Relaxed structures: Nb2W2Mo

Films of Nb2W2Mo with (010) faces were cut to different thicknesses. Each has the bulk's composition, and bare surfaces. Indices refer to the conventional cell of the ordered crystal (Fmm2). The in-plane lattice was held at the bulk's, and all atoms relaxed.

Nb2W2Mo (Fmm2), relaxed in PBEsol:
{"group": "Fmm2", "cell": {"a": 3.179, "b": 4.513, "c": 22.671}, "sites": [["Mo", "4a", 0, 0, 0.0035], ["Nb", "4a", 0, 0, 0.4036], ["Nb", "4a", 0, 0, 0.7972], ["W", "4a", 0, 0, 0.1962], ["W", "4a", 0, 0, 0.5995]]}

Nb2W2Mo (Fmm2), relaxed in r2SCAN+rVV10:
{"group": "Fmm2", "cell": {"a": 3.19, "b": 4.53, "c": 22.791}, "sites": [["Mo", "4a", 0, 0, 0.0038], ["Nb", "4a", 0, 0, 0.4038], ["Nb", "4a", 0, 0, 0.7968], ["W", "4a", 0, 0, 0.1959], ["W", "4a", 0, 0, 0.5996]]}

The (010) surface of Nb2W2Mo (Fmm2), 4.5 Å film, relaxed in r2SCAN:
10
Lattice="11.5381 0.0031 0 -0.444 3.1669 0 0 0 15.256" pbc="T T F"
Nb 4.305 2.218 6.426
Nb 2.311 0.324 6.458
W 6.719 0.942 6.625
Mo -0.167 1.591 6.673
W 8.798 2.848 6.663
Mo 0.055 0.008 8.583
W 9.02 1.265 8.593
W 6.497 2.525 8.631
Nb 4.527 0.635 8.83
Nb 2.089 1.907 8.798

The (010) surface of Nb2W2Mo (Fmm2), 4.5 Å film, relaxed in PBEsol:
10
Lattice="11.4457 -0.0004 0 -0.4414 3.1484 0 0 0 15.256" pbc="T T F"
Nb 4.26 2.202 6.448
Nb 2.279 0.319 6.469
W 6.676 0.936 6.63
Mo -0.166 1.582 6.67
W 8.739 2.83 6.66
Mo 0.055 0.008 8.586
W 8.96 1.256 8.596
W 6.455 2.51 8.626
Nb 4.48 0.628 8.808
Nb 2.058 1.894 8.787

The (010) surface of Nb2W2Mo (Fmm2), 4.5 Å film, relaxed in r2SCAN+rVV10:
10
Lattice="11.5064 0.0027 0 -0.4429 3.1591 0 0 0 15.256" pbc="T T F"
Nb 4.294 2.213 6.429
Nb 2.294 0.322 6.455
W 6.708 0.941 6.625
Mo -0.169 1.587 6.667
W 8.779 2.841 6.66
Mo 0.053 0.007 8.589
W 9 1.262 8.596
W 6.487 2.52 8.631
Nb 4.515 0.633 8.827
Nb 2.072 1.901 8.801

The (010) surface of Nb2W2Mo (Fmm2), 6.8 Å film, relaxed in r2SCAN:
15
Lattice="11.5381 0.0031 0 -0.444 3.1669 0 0 0 17.5119" pbc="T T F"
Nb 2.158 0.303 6.444
Nb 4.395 2.231 6.444
W 6.877 0.964 6.593
Mo 11.237 1.575 6.588
W 8.837 2.854 6.6
Nb 4.554 0.638 8.756
W 9.064 1.271 8.756
Nb 1.996 1.894 8.756
W 6.607 2.541 8.756
Mo 11.062 3.166 8.756
W 6.877 0.964 10.919
Mo 11.237 1.575 10.924
W 8.837 2.854 10.911
Nb 2.158 0.303 11.067
Nb 4.395 2.231 11.068

The (010) surface of Nb2W2Mo (Fmm2), 6.8 Å film, relaxed in PBEsol:
15
Lattice="11.4457 -0.0004 0 -0.4414 3.1484 0 0 0 17.5119" pbc="T T F"
Nb 2.158 0.303 6.465
Nb 4.34 2.214 6.463
W 6.813 0.955 6.607
Mo 11.154 1.564 6.609
W 8.768 2.835 6.611
Nb 4.507 0.632 8.756
W 8.992 1.261 8.756
Nb 1.988 1.884 8.756
W 6.541 2.522 8.756
Mo 10.986 3.145 8.756
W 6.813 0.955 10.905
Mo 11.154 1.564 10.903
W 8.768 2.835 10.901
Nb 2.158 0.303 11.047
Nb 4.34 2.214 11.049

The (010) surface of Nb2W2Mo (Fmm2), 6.8 Å film, relaxed in r2SCAN+rVV10:
15
Lattice="11.5064 0.0027 0 -0.4429 3.1591 0 0 0 17.5119" pbc="T T F"
Nb 2.155 0.302 6.444
Nb 4.38 2.225 6.442
W 6.856 0.961 6.594
Mo 11.207 1.571 6.589
W 8.813 2.846 6.602
Nb 4.54 0.637 8.756
W 9.038 1.267 8.756
Nb 1.992 1.89 8.756
W 6.587 2.534 8.756
Mo 11.034 3.158 8.756
W 6.856 0.961 10.917
Mo 11.207 1.571 10.923
W 8.813 2.846 10.91
Nb 2.155 0.302 11.068
Nb 4.38 2.225 11.07

The (010) surface of Nb2W2Mo (Fmm2), 9.0 Å film, relaxed in r2SCAN:
20
Lattice="11.5381 0.0031 0 -0.444 3.1669 0 0 0 19.7679" pbc="T T F"
Nb 2.133 0.299 6.436
Nb 4.426 2.235 6.432
W 6.887 0.966 6.585
Mo 11.232 1.575 6.583
W 8.828 2.852 6.598
Nb 4.57 0.641 8.714
Nb 1.984 1.893 8.712
Mo 11.041 3.163 8.744
W 9.061 1.27 8.763
W 6.625 2.543 8.751
W 6.847 0.96 11.017
Mo 11.263 1.579 11.024
W 8.839 2.854 11.005
Nb 2.206 0.309 11.056
Nb 4.348 2.224 11.054
W 9.05 1.269 13.17
W 6.665 2.549 13.183
Mo 11.01 3.158 13.185
Nb 4.648 0.652 13.336
Nb 1.911 1.882 13.332

The (010) surface of Nb2W2Mo (Fmm2), 9.0 Å film, relaxed in PBEsol:
20
Lattice="11.4457 -0.0004 0 -0.4414 3.1484 0 0 0 19.7679" pbc="T T F"
Nb 2.13 0.299 6.471
Nb 4.373 2.218 6.464
W 6.822 0.957 6.603
Mo 11.147 1.563 6.606
W 8.762 2.834 6.616
Nb 4.526 0.635 8.724
Nb 1.971 1.882 8.724
W 8.99 1.26 8.772
W 6.564 2.525 8.757
Mo 10.96 3.142 8.752
Nb 2.192 0.307 11.044
W 6.785 0.951 11.011
Mo 11.181 1.568 11.016
Nb 4.305 2.209 11.044
W 8.77 2.835 10.996
W 8.983 1.259 13.152
W 6.602 2.531 13.164
Mo 10.927 3.137 13.161
Nb 4.594 0.644 13.304
Nb 1.909 1.873 13.297

The (010) surface of Nb2W2Mo (Fmm2), 9.0 Å film, relaxed in r2SCAN+rVV10:
20
Lattice="11.5064 0.0027 0 -0.4429 3.1591 0 0 0 19.7679" pbc="T T F"
Nb 2.13 0.299 6.438
Nb 4.41 2.229 6.433
W 6.867 0.963 6.59
Mo 11.201 1.57 6.586
W 8.805 2.845 6.601
Nb 4.556 0.639 8.716
Nb 1.979 1.888 8.715
Mo 11.012 3.155 8.747
W 9.036 1.267 8.766
W 6.606 2.537 8.754
W 6.827 0.957 11.014
Mo 11.234 1.575 11.021
W 8.815 2.847 11.002
Nb 2.201 0.309 11.053
Nb 4.335 2.218 11.051
W 9.026 1.266 13.167
W 6.646 2.542 13.178
Mo 10.98 3.15 13.182
Nb 4.632 0.649 13.335
Nb 1.909 1.878 13.33
